Computed properties of Cd2ZnSeSTe (Pmn21)

Cd2ZnSeSTe was modelled from Cd2ZnS2Te (Imm2; itself made from CdS by substitution) by making a 2 + 2 superlattice of S and Se (010) planes (on the ordered crystal's own axes).

We optimised the atoms and lattice with plane-wave PBE in VASP, keeping the symmetry. We then ran the hybrid HSE06@PBE (GPAW) and GLLB-SC (GPAW) on the result. For comparison we relaxed it with the machine-learned potential SevenNet-0.

Computing times, on virtual CPUs of a shared server
Method | k-points | One run
PBE (VASP) | 5×2×1 | not given
GLLB-SC (GPAW) | 5×2×1 | 2 min on 4 CPUs
HSE06@PBE (GPAW) | 3×1×1 | 2 min on 6 CPUs
SevenNet-0 | n/a | under 1 s on 1 CPU
One run is the wall time to compute the 24-atom cell from scratch, at fixed geometry with those k-points, plus any analysis of its bands, orbitals and charges, which differs between methods.

Spin-orbit coupling is left out of the properties listed below, though the crystal holds Te. The formation energy's elemental references include the S8 molecule.

The crystal is orthorhombic, Pmn21 (No. 31), with a = 4.287 Å, b = 8.697 Å, c = 18.263 Å. Its sites are Se 2a (0, 0.126, 0.7534), 2a (0, 0.127, 0.4206); S 2a (0, 0.623, 0.7565), 2a (0, 0.623, 0.4199); Zn 2a (0, 0.875, 0.9938), 2a (0, 0.376, 0.9861); Cd 2a (0, 0.865, 0.6738), 2a (0, 0.384, 0.6727), 2a (0, 0.868, 0.3404), 2a (0, 0.381, 0.3365); Te 2a (0, 0.130, 0.0732), 2a (0, 0.620, 0.0731).

At 0 K, SevenNet-0 finds no imaginary vibration in a supercell of 48 atoms.

Property | Method and value
Band gap (eV) | PBE gives 0.44, HSE06@PBE gives 1.18, GLLB-SC gives 1.12
Formation energy (eV/atom) | PBE gives −0.555, SevenNet-0 gives −0.583
Volume per atom (Å³) | PBE gives 28.37, SevenNet-0 gives 28.43
Bulk modulus (GPa) | SevenNet-0 gives 44
Harmonic-mean electron mass (m_e) | PBE gives 0.068

In PBE the gap is direct in this ordered cell.